Relaxed structures: Sn2GeTe3

Biaxial strain was applied to Sn2GeTe3 in the (10-10) plane. Positive strain is tensile. Indices refer to the conventional cell of the ordered crystal (P-3m1). On the cubic axes of the simpler crystal in which Ge and Sn aren't told apart, (10-10) is of the type {211}. The atoms and the rest of the lattice relaxed, so that the only stress is the imposed one.

Sn2GeTe3 (P-3m1), -0.8% biaxial strain in the (10-10) plane, relaxed in PBEsol (GPAW):
{"group": "C2/m", "cell": {"a": 7.571, "b": 4.308, "c": 10.58, "beta": 90.37}, "sites": [["Ge", "2c", 0, 0, 0.5], ["Sn", "4i", 0.1668, 0.5, 0.8255], ["Te", "2a", 0, 0, 0], ["Te", "4i", 0.1665, 0.5, 0.3492]]}

Sn2GeTe3 (P-3m1), +0.8% biaxial strain in the (10-10) plane, relaxed in PBEsol (GPAW):
{"group": "C2/m", "cell": {"a": 7.475, "b": 4.378, "c": 10.75, "beta": 90.37}, "sites": [["Ge", "2c", 0, 0, 0.5], ["Sn", "4i", 0.1665, 0.5, 0.1744], ["Te", "2a", 0, 0, 0], ["Te", "4i", 0.1668, 0.5, 0.6508]]}

Sn2GeTe3 (P-3m1), +1.6% biaxial strain in the (10-10) plane, relaxed in PBEsol (GPAW):
{"group": "C2/m", "cell": {"a": 7.428, "b": 4.412, "c": 10.836, "beta": 90.74}, "sites": [["Ge", "2c", 0, 0, 0.5], ["Sn", "4i", 0.1664, 0.5, 0.1743], ["Te", "2a", 0, 0, 0], ["Te", "4i", 0.1669, 0.5, 0.6508]]}

Sn2GeTe3 (P-3m1), +1.6% biaxial strain in the (10-10) plane, other dimensions held, relaxed in PBEsol (GPAW):
{"group": "C2/m", "cell": {"a": 7.522, "b": 4.412, "c": 10.836, "beta": 90.0}, "sites": [["Ge", "2c", 0, 0, 0.5], ["Sn", "4i", 0.1666, 0.5, 0.8257], ["Te", "2a", 0, 0, 0], ["Te", "4i", 0.1667, 0.5, 0.3491]]}
